Relaxed structures: Ag

Films of Ag were cut with (001), (110), (111) or (311) faces. Each has the bulk's composition, and bare surfaces. The in-plane lattice was held at the bulk's, and all atoms relaxed.

The (110) surface of Ag (Fm-3m), 11.7 Å film, relaxed in PBE (GPAW):
8
Lattice="2.9304 0 0 0 4.1443 0 0 0 23.2565" pbc="T T F"
Ag 1.465 2.072 6.569
Ag 0 0 7.904
Ag 1.465 2.072 9.441
Ag 0 0 10.884
Ag 1.465 2.072 12.373
Ag 0 0 13.815
Ag 1.465 2.072 15.353
Ag 0 0 16.688

The (311) surface of Ag (Fm-3m), 12.5 Å film, relaxed in PBE (GPAW):
10
Lattice="5.0757 0 0 -0.8459 2.8057 0 0 0 24.2459" pbc="T T F"
Ag 1.671 2.034 6.593
Ag 4.214 1.271 7.699
Ag 1.655 0.499 8.999
Ag 3.368 2.546 10.249
Ag 0.841 1.784 11.486
Ag 3.388 1.022 12.76
Ag 0.862 0.26 13.997
Ag 2.574 2.307 15.247
Ag 0.015 1.535 16.547
Ag 2.559 0.772 17.653
